Crystal record: ZnNi3TiSiO8 (R3m)

This crystal was built from Ni4TiGeO8 (F-43m) by replacing Ge by Si, then replacing 25% of the Ni by Zn in an ordered pattern.

Method
PBEsol: plane-wave DFT (our DFT code), gave the structure
PBE+U: plane-wave DFT (VASP; U = 3 eV on Ti d, U = 6.2 eV on Ni d, U = 5 eV on Zn d), at the PBEsol geometry
CHGNet 0.3.0: machine-learned potential, relaxed for itself

Computing times, on virtual CPUs of a shared Intel Xeon (Granite Rapids) server
Method | k-points | One run
PBEsol (our DFT code) | 5×5×5 | 1.9 min on 2 CPUs
PBE+U (VASP) | 5×5×5 | not given
CHGNet 0.3.0 | n/a | under 1 s on 1 CPU
One run is the wall time to compute the 14-atom cell from scratch, at fixed geometry with those k-points, plus any analysis of its bands, orbitals and charges, which differs between methods.

Bulk ZnNi3TiSiO8 was computed with parallel spins. At its relaxed geometry under PBEsol, the lower of two antiparallel starts ends within 15 meV per magnetic atom, so the true order is left open.

Structure
The crystal is trigonal (R3m). Its primitive cell in POSCAR format:
ZnNi3TiSiO8
1.0
0 4.0903 4.0903
4.0925 -0.0022 4.0925
4.0903 4.0903 0
O Ti Zn Ni Si
8 1 1 3 1
Direct
0.8709 0.3872 0.8709
0.8744 0.8638 0.3874
0.8744 0.8638 0.8744
0.3874 0.8638 0.8744
0.367 0.8989 0.367
0.3666 0.372 0.8948
0.3666 0.372 0.3666
0.8948 0.372 0.3666
0.0012 0.9962 0.0012
0.6229 0.1314 0.6229
0.6251 0.625 0.1248
0.6251 0.625 0.6251
0.1248 0.625 0.6251
0.2488 0.2537 0.2488

Properties
Band gap (eV): PBEsol gives 0.76, PBE+U gives 3.44
Formation energy (eV/atom): PBEsol gives −1.719
Spin moment per atom (μB): PBEsol gives 0.43, PBE+U gives 0.43
Volume per atom (Å³): PBEsol gives 9.78, CHGNet 0.3.0 gives 10.30

In PBEsol the valence edge is mainly O p and Ni d; the conduction edge is mainly Ni d.

Stability
At 0 K, PBEsol finds no imaginary vibration at the zone centre.